In3Au6Bi2Sb (P1)

This crystal was modelled from InAu2Sb (Pm) by replacing 66.7% of the Sb by Bi in an ordered pattern.

Method
The DFT code relaxed the cell in r2SCAN, with the DFT code's soft PAW datasets, plane waves to 500 eV, Gaussian smearing of 0.1 eV. A copy was also relaxed with the hybrid HSE06 and PBEsol.

Computing times, on virtual CPUs of a shared AMD EPYC server
Method | k-points | One run
r2SCAN | 6×5×4 | 3.1 min on 2 CPUs
PBEsol | 6×5×4 | 2.8 min on 1 CPU
r2SCAN (second run) | 6×5×4 | 86 s on 2 CPUs
HISS+SOC | 6×5×4 | 12 min on 16 CPUs
HSE06 | 6×5×4 | 3.7 min on 8 CPUs
One run is the wall time to compute the 12-atom cell from scratch, at fixed geometry with those k-points, plus any analysis of its bands, orbitals and charges, which differs between methods.

HSE06 tends to make a metal's bands too wide and its moments too large, so a GGA is often nearer to measurement. The density of states is a broadened average over interpolated bands, and can be 20% or more from the value at the Fermi level itself. The k-mesh alone can make changes of about 3% in the density of states, so its trend here is hardly resolved.

Structure
The crystal is triclinic (P1). Its primitive cell in extended XYZ format, in Å:
12
Lattice="3.8564 4.2549 -0.0232 -3.8692 1.4734 5.5015 3.883 -2.815 5.5352" pbc="T T T"
In 3.875 2.801 8.165
In -0.002 1.363 2.65
In 3.856 1.346 2.632
Bi 1.895 0.781 10.509
Bi 1.967 -0.82 4.952
Sb 1.944 3.575 4.969
Au 0.033 5.653 5.527
Au 0.05 1.47 5.479
Au 3.771 1.463 5.529
Au 1.929 0.631 7.622
Au 1.919 3.464 2.171
Au -1.901 0.629 7.582

Properties
Property | Method and value
Formation energy (eV/atom) | r2SCAN gives −0.115, HSE06 gives −0.099, PBEsol gives −0.123
Volume per atom (Å³) | r2SCAN gives 22.76, HSE06 gives 22.67, PBEsol gives 22.05
Density of states within 0.4 eV of E_F (states/eV per atom) | r2SCAN gives 0.37, HSE06 gives 0.32, PBEsol gives 0.38

It has no band gap in r2SCAN. It has none in HISS+SOC or HSE06 either. The machine-learned potential PET-OMAD-S has no result, as it relaxes the crystal to another structure.

Stability
At 0 K, r2SCAN finds no imaginary vibration at the zone centre.